Relaxed structures: Cs4HF3

One point defect at a time was put into Cs4HF3: H vacancy; Cs vacancy (next to 6 F). The perfect cell has 32 atoms. Its lattice was held, and the atoms relaxed.

Cs4HF3 (Pm-3m), relaxed in r2SCAN:
{"group": "Pm-3m", "cell": {"a": 6.067}, "sites": [["Cs", "1a", 0, 0, 0], ["Cs", "3c", 0, 0.5, 0.5], ["F", "3d", 0, 0, 0.5], ["H", "1b", 0.5, 0.5, 0.5]]}

Cs4HF3 (Pm-3m), relaxed in r2SCAN+rVV10:
{"group": "Pm-3m", "cell": {"a": 5.998}, "sites": [["Cs", "1a", 0, 0, 0], ["Cs", "3c", 0, 0.5, 0.5], ["F", "3d", 0, 0, 0.5], ["H", "1b", 0.5, 0.5, 0.5]]}

A neutral H vacancy in Cs4HF3 (Pm-3m), 32-atom cell, spin-polarized, relaxed in r2SCAN:
{"group": "Im-3m", "cell": {"a": 12.133}, "sites": [["Cs", "8c", 0.25, 0.25, 0.25], ["Cs", "12d", 0, 0.25, 0.5], ["Cs", "12e", 0, 0, 0.2546], ["F", "24h", 0, 0.2504, 0.2504], ["H", "6b", 0, 0, 0.5]]}

A neutral H vacancy in Cs4HF3 (Pm-3m), 32-atom cell, spin-polarized, relaxed in PBEsol:
{"group": "Im-3m", "cell": {"a": 12.0}, "sites": [["Cs", "8c", 0.25, 0.25, 0.25], ["Cs", "12d", 0, 0.25, 0.5], ["Cs", "12e", 0, 0, 0.2551], ["F", "24h", 0, 0.2503, 0.2503], ["H", "6b", 0, 0, 0.5]]}

A neutral H vacancy in Cs4HF3 (Pm-3m), 32-atom cell, spin-polarized, relaxed in r2SCAN+rVV10:
{"group": "Im-3m", "cell": {"a": 11.996}, "sites": [["Cs", "8c", 0.25, 0.25, 0.25], ["Cs", "12d", 0, 0.25, 0.5], ["Cs", "12e", 0, 0, 0.2543], ["F", "24h", 0, 0.2503, 0.2503], ["H", "6b", 0, 0, 0.5]]}

A neutral Cs vacancy (next to 6 F) in Cs4HF3 (Pm-3m), 32-atom cell, spin-polarized, relaxed in r2SCAN:
{"group": "Im-3m", "cell": {"a": 12.133}, "sites": [["Cs", "6b", 0, 0, 0.5], ["Cs", "24h", 0, 0.2449, 0.2449], ["F", "12d", 0, 0.25, 0.5], ["F", "12e", 0, 0, 0.2638], ["H", "8c", 0.25, 0.25, 0.25]]}

A neutral Cs vacancy (next to 6 F) in Cs4HF3 (Pm-3m), 32-atom cell, spin-polarized, relaxed in PBEsol:
{"group": "Im-3m", "cell": {"a": 12.0}, "sites": [["Cs", "6b", 0, 0, 0.5], ["Cs", "24h", 0, 0.2449, 0.2449], ["F", "12d", 0, 0.25, 0.5], ["F", "12e", 0, 0, 0.2638], ["H", "8c", 0.25, 0.25, 0.25]]}

A neutral Cs vacancy (next to 6 F) in Cs4HF3 (Pm-3m), 32-atom cell, spin-polarized, relaxed in r2SCAN+rVV10:
{"group": "Im-3m", "cell": {"a": 11.996}, "sites": [["Cs", "6b", 0, 0, 0.5], ["Cs", "24h", 0, 0.2451, 0.2451], ["F", "12d", 0, 0.25, 0.5], ["F", "12e", 0, 0, 0.2623], ["H", "8c", 0.25, 0.25, 0.25]]}
